Crystal record: TaPt3 (Fm-3m)

TaPt3 was modelled from TaPd3 (I4/mmm) by replacing Pd by Cu, then replacing Cu by Pt.

The geometry is from r2SCAN (our DFT code, 500 eV cutoff) under symmetry constraints. Values from the hybrid HSE06 (our DFT code), PBEsol (GPAW) and r2SCAN+SOC (our DFT code) follow a separate relaxation.

Computing times, on virtual CPUs of a shared AMD EPYC server
Method | k-points | One run
r2SCAN (our DFT code) | 11×11×11 | 24 s on 1 CPU
r2SCAN (VASP) | 11×11×11 | not given
PBEsol (GPAW) | 11×11×11 | not given
MS-PBEl (VASP) | 11×11×11 | not given
r2SCAN+SOC (our DFT code) | 11×11×11 | 49 s on 1 CPU
HISS (our DFT code) | 9×9×9 | 41 s on 6 CPUs
HSE06 (our DFT code) | 9×9×9 | 37 s on 6 CPUs
RPA@r2SCAN (VASP) | n/a | not given
One run is the wall time to compute the 4-atom cell from scratch, at fixed geometry with those k-points, plus any analysis of its bands, orbitals and charges, which differs between methods. The RPA's time for a cell covers about twenty starts of its program, on the primitive cell and several k-meshes, which count as one run.

A machine-learned potential finds that this structure, once disturbed, distorts and gains at least 288 meV per atom. The Fermi velocity is from interpolated bands, which at times puts it 10 to 20% too low. HSE06 tends to make a metal's bands too wide and its moments too large, so a GGA is often nearer to measurement. The density of states is a broadened average over interpolated bands, and can be 20% or more from the value at the Fermi level itself.

Cubic, Fm-3m (No. 225), with a = 6.340 Å
Pt 4b (0, 0, 1/2), 8c (1/4, 1/4, 1/4)
Ta 4a (0, 0, 0)

Property | Method and value
Formation energy (eV/atom) | r2SCAN gives −0.466, HSE06 gives −0.566, PBEsol gives −0.424, r2SCAN+SOC gives −0.445
Volume per atom (Å³) | r2SCAN gives 15.93, HSE06 gives 15.82, PBEsol gives 15.72, r2SCAN+SOC gives 15.89
Density of states at E_F (states/eV per atom) | r2SCAN gives 0.74, HSE06 gives 0.67, PBEsol gives 0.79, r2SCAN+SOC gives 0.66
Highest phonon at Γ (cm⁻¹) | HSE06 gives 160
Mean Fermi velocity (10⁵ m/s) | r2SCAN gives 4.8, HSE06 gives 5.2, PBEsol gives 4.4, r2SCAN+SOC gives 4.5

It has no band gap in r2SCAN, and the states at the Fermi level are mainly Pt d and Ta d. It has none in HISS or HSE06 either.

At 0 K, PBEsol+SOC in our DFT code finds no imaginary vibration at the zone centre, though the hybrid HISS in our DFT code finds it unstable against strain. The RPA's numerical error is about 5 meV per atom in a crystal with a clear gap and 15 in one without, or at times three times that, so it doesn't resolve smaller differences. In RPA@r2SCAN (VASP), at the r2SCAN geometry, this crystal's formation energy from the elements is −0.442 eV/atom.